Computed properties of SrSnS3 (P63mc)

SrSnS3 was built from SrPbO3 (P63mc; itself made from BaMnO3 by substitution) by replacing Pb by Sn, then replacing O by S.

Our DFT code relaxed the cell in r2SCAN, with our DFT code's soft PAW datasets, plane waves to 500 eV, Gaussian smearing of 0.02 eV. That geometry also served for the hybrid HSE06 (VASP). A copy was also relaxed with PBE (VASP) and the machine-learned potential MACE-MPA-0.

Computing times, on virtual CPUs of a shared Intel Xeon (Granite Rapids) server
Method | k-points | One run
r2SCAN (our DFT code) | 4×4×4 | 30 s on 1 CPU
r2SCAN (VASP) | 4×4×4 | not given
PBE (VASP) | 4×4×4 | not given
r2SCAN+rVV10 (VASP) | 4×4×4 | not given
HSE06 (VASP) | 2×2×2 | not given
MACE-MPA-0 | n/a | under 1 s on 1 CPU
One run is the wall time to compute the 10-atom cell from scratch, at fixed geometry with those k-points, plus any analysis of its bands, orbitals and charges, which differs between methods.

A machine-learned potential finds that this structure, once disturbed, distorts and gains at least 115 meV per atom. The formation energy's elemental references include the S8 molecule. In r2SCAN, the conduction edge lies off the points of symmetry and was only roughly located, which at times puts the electron mass 10% or more off.

Property | Method and value
Band gap (eV) | r2SCAN gives 0.54, HSE06 gives 1.15, PBE gives 0.21
Formation energy (eV/atom) | r2SCAN gives −1.116, PBE gives −0.895, MACE-MPA-0 gives −0.924
Volume per atom (Å³) | r2SCAN gives 26.01, PBE gives 26.57, MACE-MPA-0 gives 26.50
Harmonic-mean electron mass (m_e) | r2SCAN gives 0.715
Harmonic-mean hole mass (m_e) | r2SCAN gives 0.70
Highest TO phonon at Γ (cm⁻¹) | PBE gives 341, MACE-MPA-0 gives 329

In r2SCAN the gap is nearly direct; the valence edge is mainly S p; the conduction edge is mainly Sn s and S p.

At 0 K, PBE finds it unstable, with imaginary vibration at the zone centre (down to 127i cm⁻¹).

Hexagonal, P63mc (No. 186), with a = 6.866 Å, c = 6.371 Å
S 6c (0.3338, 0.1669, 0.193)
Sr 2b (1/3, 2/3, 0.317)
Sn 2a (0, 0, 0.451)